Crystal record: Sr2AgP (R-3m)

The starting structure is a calculated one from the Alexandria database (agm003167967).

The geometry is from HSE06 (VASP, 450 eV cutoff) under symmetry constraints. Values from r2SCAN (VASP) follow a separate relaxation.

Computing times, on virtual CPUs of a shared Intel Xeon server
Method | k-points | One run
HSE06 (VASP) | 5×5×5 | 6.9 min on 8 CPUs
r2SCAN (VASP) | 8×8×8 | 2.4 min on 1 CPU
mBJ (VASP) | 8×8×8 | 2.1 min on 1 CPU
rMS-RPBEl (VASP) | 8×8×8 | 2.7 min on 1 CPU
TPSSh (VASP) | 4×4×4 | 1.8 min on 12 CPUs
One run is the wall time to compute the 4-atom cell from scratch, at fixed geometry with those k-points, plus any analysis of its bands, orbitals and charges, which differs between methods. Semilocal runs correct the energies, forces and stresses of HSE06 (VASP) and TPSSh (VASP) for a coarse k-mesh, and a single run's time leaves them out.

The formation energy's elemental references include orthorhombic P. A mobility here is the drift mobility that phonons alone allow, with no impurities, defects or alloy disorder; a Hall mobility can be 0.6 to 2 times that. It is from the Boltzmann equation at its own method's geometry, with bands fitted to a separate HSE06 run and spin–orbit coupling added. The phonons and couplings are PBEsol's, as the program for them takes no meta-GGA. The phonons are adjusted to match the speeds of sound and zone-centre vibrations of that method, and PBEsol's permittivity is lowered by a rule tuned to measured ones. In tests with r2SCAN the mobility was 0.7 to 1.2 times the highest measured one for the purest crystals (Si, Ge, GaAs and InP). Across 33 crystals this ratio was typically 1.3, as it was with PBEsol, and between 0.8 and 5 in four cases out of five. A change of under about 10% can be numerical.

{"space_group": "R-3m (No. 166, hexagonal axes)", "abc_angstrom": [4.506, 4.506, 23.119], "angles": [90, 90, 120], "sites": [["P", "3b", 0, 0, 0.5], ["Sr", "6c", 0, 0, 0.2327], ["Ag", "3a", 0, 0, 0]]}

At 0 K, PBEsol in the program Quantum ESPRESSO finds no imaginary vibration at the zone centre.

Band gap (eV): HSE06 gives 1.21, r2SCAN gives 0.79
Formation energy (eV/atom): HSE06 gives −0.718, r2SCAN gives −0.773
Volume per atom (Å³): HSE06 gives 33.88, r2SCAN gives 33.05
Electron mobility at 300 K (mean over directions), in cm²/(V s): r2SCAN gives 240

Local-orbital LDA in the program SIESTA disagrees on the band gap, giving 0.36 eV. rVV10 in the program VASP disagrees on the band gap, giving 0.48 eV.